Hexagonal YNi6Sn4Ge2 from first principles

The starting structure is that of ErMn6Sn4Ge2 (P6/mmm), with Mn replaced by Ni, and Er replaced by Y.

Method
VASP relaxed the atoms and the lattice in PBE, with PBE PAW potentials (Ni_pv, Ge_d, Y_sv, Sn_d), a 520 eV cutoff, Gaussian smearing of 0.1 eV and 6×6×3 k-points along the computed cell's own vectors. The spins are collinear and spin–orbit coupling is left out, so no moment has an orbital part. An atom's moment is the part within a sphere round it, so the atoms' moments needn't add up to the cell's.

Computing times, on virtual CPUs of a shared Intel Xeon server
Method | k-points | Work | Runs | Total CPU time
PBE (VASP) | 6×6×3 | 1 cell of 13 atoms, relaxed | 5 | 4.1 h
A total includes any relaxation, mostly from another method's geometry, and further runs for band edges, spin states, other properties or references, whose cells and meshes can differ.

The PBE formation energy is against the pure elements, each relaxed by the same method, and has no fitted corrections. In a test on known compounds, such values lay typically 0.05 eV per atom from measured enthalpies, and over 0.18 in one case of ten. It doesn't show whether the crystal is stable against other compounds.

Structure
The crystal is hexagonal, P6/mmm (No. 191), with a = 5.312 Å, c = 8.471 Å. These and the sites are of the conventional cell, and the computed one has 13 atoms.

Element | Site | Position | Spin moment in PBE (μB)
Ni | 6i | 0, 1/2, 0.2281 | 0.00
Ge | 2c | 1/3, 2/3, 0 | 0.00
Y | 1a | 0, 0, 0 | 0.00
Sn | 2d | 1/3, 2/3, 1/2 | 0.00
Sn | 2e | 0, 0, 0.3352 | 0.00

Results
Property | Method and value
Net spin moment of the 13-atom cell | PBE gives 0.00 μB
Formation energy | PBE gives −0.342 eV/atom
Volume | PBE gives 15.92 Å³ per atom

In PBE the state given has no atom with a moment of 0.1 μB or more, and no gap or one of under 0.1 eV. Its spins started with sizes of 1.5 μB on Ni. The crystal was first relaxed from a start with parallel spins, and two other patterns of signs were then tried at that geometry. Both ended with much the same moments as the first. An order that wasn't tried may lie lower. The relaxation kept the symmetry of the atoms and their starting spins. Any distortions of under 0.02 Å were then averaged out.